Trigonal Cu3InAlO6 from first principles

This crystal was modelled from Zn3InAlO6 (R3m; itself made from Zn3InGaO6 by substitution) by replacing Zn by Cu.

VASP relaxed the cell in PBEsol, with PBE PAW potentials (O, Al, Cu, In_d), a 520 eV cutoff, Gaussian smearing of 0.1 eV. A copy was also relaxed with the machine-learned potential SevenNet-l3i5.

Computing times, on virtual CPUs of a shared server
Method | k-points | One run
PBEsol (VASP) | 11×11×11 | 5.6 min on 16 CPUs
SevenNet-l3i5 | n/a | 1.1 s on 1 CPU
One run is the wall time to compute the 11-atom cell from scratch, at fixed geometry with those k-points, plus any analysis of its bands, orbitals and charges, which differs between methods.

The density of states is a broadened average over interpolated bands, and can be 20% or more from the value at the Fermi level itself. PBEsol often misses the gap of magnetic compounds like this one. The spins were started parallel, and another order may lie lower.

The crystal is trigonal (R3m). Its primitive cell in extended XYZ format, in Å:
11
Lattice="-1.6195 -2.8051 0 3.239 0 0 0 1.87 13.5773" pbc="T T T"
O 0 0 3.611
O 1.62 -0.935 9.826
O 1.62 -0.935 6.081
O 0 0 7.923
O 0 0 12.424
O 1.62 -0.935 1.073
Al 1.62 -0.935 7.966
Cu 1.62 -0.935 3.018
Cu 0 0 10.469
Cu 0 0 5.535
In 1.62 -0.935 13.536

Property | Method and value
Formation energy (eV/atom) | PBEsol gives −1.293, SevenNet-l3i5 gives −1.229
Spin moment per atom (μB) | PBEsol gives 0.22
Volume per atom (Å³) | PBEsol gives 11.21, SevenNet-l3i5 gives 11.70
Bulk modulus (GPa) | SevenNet-l3i5 gives 150
Density of states within 0.4 eV of E_F (states/eV per atom) | PBEsol gives 0.63

It has no band gap in PBEsol, and the states at the Fermi level are mainly Cu d and O p.

At 0 K, SevenNet-l3i5 finds no imaginary vibration in a supercell of 44 atoms.